Relaxed structures: ScAl2

In ScAl2, one Sc atom in 12 was replaced by Y or Ta. All runs used one cell of 36 atoms, in which the atoms and the lattice relaxed.

ScAl2 (P63/mmc), relaxed in r2SCAN+SOC:
{"group": "P6_3/mmc", "cell": {"a": 5.331, "c": 8.758}, "sites": [["Al", "2a", 0, 0, 0], ["Al", "6h", 0.1708, 0.3417, 0.25], ["Sc", "4f", "1/3", "2/3", 0.5669]]}

ScAl2 (P63/mmc), relaxed in HSE06:
{"group": "P6_3/mmc", "cell": {"a": 5.336, "c": 8.788}, "sites": [["Al", "2a", 0, 0, 0], ["Al", "6h", 0.171, 0.3419, 0.75], ["Sc", "4f", "1/3", "2/3", 0.0674]]}

Y substituting for Sc in ScAl2 (P63/mmc), 1 in 12, relaxed in r2SCAN:
{"group": "P31m", "cell": {"a": 9.264, "c": 8.798}, "sites": [["Al", "3c", 0, 0.496, 0.2504], ["Al", "3c", 0, 0.6641, 0.9997], ["Al", "3c", 0, 0.6658, 0.5005], ["Al", "3c", 0, 0.8368, 0.7478], ["Al", "6d", 0.1637, 0.3358, 0.252], ["Al", "6d", 0.1708, 0.6662, 0.7493], ["Sc", "1a", 0, 0, 0.4357], ["Sc", "2b", "1/3", "2/3", 0.0669], ["Sc", "2b", "1/3", "2/3", 0.4327], ["Sc", "3c", 0, 0.3336, 0.5667], ["Sc", "3c", 0, 0.3362, 0.9318], ["Y", "1a", 0, 0, 0.0665]]}

Y substituting for Sc in ScAl2 (P63/mmc), 1 in 12, relaxed in PBEsol:
{"group": "P31m", "cell": {"a": 9.229, "c": 8.756}, "sites": [["Al", "3c", 0, 0.4958, 0.2504], ["Al", "3c", 0, 0.6643, 0.9997], ["Al", "3c", 0, 0.6658, 0.5005], ["Al", "3c", 0, 0.8371, 0.748], ["Al", "6d", 0.1634, 0.3356, 0.252], ["Al", "6d", 0.171, 0.6662, 0.7493], ["Sc", "1a", 0, 0, 0.4355], ["Sc", "2b", "1/3", "2/3", 0.0671], ["Sc", "2b", "1/3", "2/3", 0.4324], ["Sc", "3c", 0, 0.3336, 0.5669], ["Sc", "3c", 0, 0.3362, 0.9316], ["Y", "1a", 0, 0, 0.0667]]}

Y substituting for Sc in ScAl2 (P63/mmc), 1 in 12, relaxed in r2SCAN+SOC:
{"group": "P31m", "cell": {"a": 9.263, "c": 8.798}, "sites": [["Al", "3c", 0, 0.496, 0.2504], ["Al", "3c", 0, 0.6641, 0.9997], ["Al", "3c", 0, 0.6658, 0.5005], ["Al", "3c", 0, 0.8368, 0.7478], ["Al", "6d", 0.1637, 0.3358, 0.252], ["Al", "6d", 0.1708, 0.6662, 0.7493], ["Sc", "1a", 0, 0, 0.4357], ["Sc", "2b", "1/3", "2/3", 0.0669], ["Sc", "2b", "1/3", "2/3", 0.4327], ["Sc", "3c", 0, 0.3336, 0.5667], ["Sc", "3c", 0, 0.3362, 0.9318], ["Y", "1a", 0, 0, 0.0665]]}

Y substituting for Sc in ScAl2 (P63/mmc), 1 in 12, relaxed in HSE06:
{"group": "P31m", "cell": {"a": 9.27, "c": 8.83}, "sites": [["Al", "3c", 0, 0.4959, 0.2504], ["Al", "3c", 0, 0.6642, 0.9997], ["Al", "3c", 0, 0.6658, 0.5005], ["Al", "3c", 0, 0.837, 0.7479], ["Al", "6d", 0.1635, 0.3356, 0.2521], ["Al", "6d", 0.1708, 0.6661, 0.7492], ["Sc", "1a", 0, 0, 0.4355], ["Sc", "2b", "1/3", "2/3", 0.0675], ["Sc", "2b", "1/3", "2/3", 0.432], ["Sc", "3c", 0, 0.3337, 0.5672], ["Sc", "3c", 0, 0.3366, 0.9312], ["Y", "1a", 0, 0, 0.0668]]}

Ta substituting for Sc in ScAl2 (P63/mmc), 1 in 12, relaxed in r2SCAN:
{"group": "P31m", "cell": {"a": 9.182, "c": 8.731}, "sites": [["Al", "3c", 0, 0.1616, 0.2468], ["Al", "3c", 0, 0.3288, 0], ["Al", "3c", 0, 0.3331, 0.5005], ["Al", "3c", 0, 0.5036, 0.7512], ["Al", "6d", 0.1605, 0.8311, 0.7527], ["Al", "6d", 0.171, 0.5032, 0.2487], ["Sc", "1a", 0, 0, 0.57], ["Sc", "2b", "1/3", "2/3", 0.5671], ["Sc", "2b", "1/3", "2/3", 0.9332], ["Sc", "3c", 0, 0.6665, 0.4329], ["Sc", "3c", 0, 0.6711, 0.065], ["Ta", "1a", 0, 0, 0.932]]}

Ta substituting for Sc in ScAl2 (P63/mmc), 1 in 12, relaxed in PBEsol:
{"group": "P31m", "cell": {"a": 9.148, "c": 8.696}, "sites": [["Al", "3c", 0, 0.4962, 0.2488], ["Al", "3c", 0, 0.6668, 0.4996], ["Al", "3c", 0, 0.6713, 0], ["Al", "3c", 0, 0.8385, 0.753], ["Al", "6d", 0.1604, 0.3296, 0.2475], ["Al", "6d", 0.1711, 0.6678, 0.7513], ["Sc", "1a", 0, 0, 0.4299], ["Sc", "2b", "1/3", "2/3", 0.067], ["Sc", "2b", "1/3", "2/3", 0.4327], ["Sc", "3c", 0, 0.3289, 0.9348], ["Sc", "3c", 0, 0.3335, 0.5673], ["Ta", "1a", 0, 0, 0.0681]]}

Ta substituting for Sc in ScAl2 (P63/mmc), 1 in 12, relaxed in r2SCAN+SOC:
{"group": "P31m", "cell": {"a": 9.182, "c": 8.73}, "sites": [["Al", "3c", 0, 0.1616, 0.2468], ["Al", "3c", 0, 0.3288, 0], ["Al", "3c", 0, 0.3331, 0.5005], ["Al", "3c", 0, 0.5036, 0.7512], ["Al", "6d", 0.1606, 0.8311, 0.7527], ["Al", "6d", 0.171, 0.5032, 0.2487], ["Sc", "1a", 0, 0, 0.57], ["Sc", "2b", "1/3", "2/3", 0.5671], ["Sc", "2b", "1/3", "2/3", 0.9332], ["Sc", "3c", 0, 0.6665, 0.4329], ["Sc", "3c", 0, 0.6711, 0.065], ["Ta", "1a", 0, 0, 0.932]]}

Ta substituting for Sc in ScAl2 (P63/mmc), 1 in 12, relaxed in HSE06:
{"group": "P31m", "cell": {"a": 9.189, "c": 8.756}, "sites": [["Al", "3c", 0, 0.1615, 0.2468], ["Al", "3c", 0, 0.3286, 0.0001], ["Al", "3c", 0, 0.3333, 0.5006], ["Al", "3c", 0, 0.5036, 0.7512], ["Al", "6d", 0.1604, 0.831, 0.753], ["Al", "6d", 0.1712, 0.5032, 0.2485], ["Sc", "1a", 0, 0, 0.5708], ["Sc", "2b", "1/3", "2/3", 0.5675], ["Sc", "2b", "1/3", "2/3", 0.9327], ["Sc", "3c", 0, 0.6666, 0.4324], ["Sc", "3c", 0, 0.6716, 0.0653], ["Ta", "1a", 0, 0, 0.931]]}
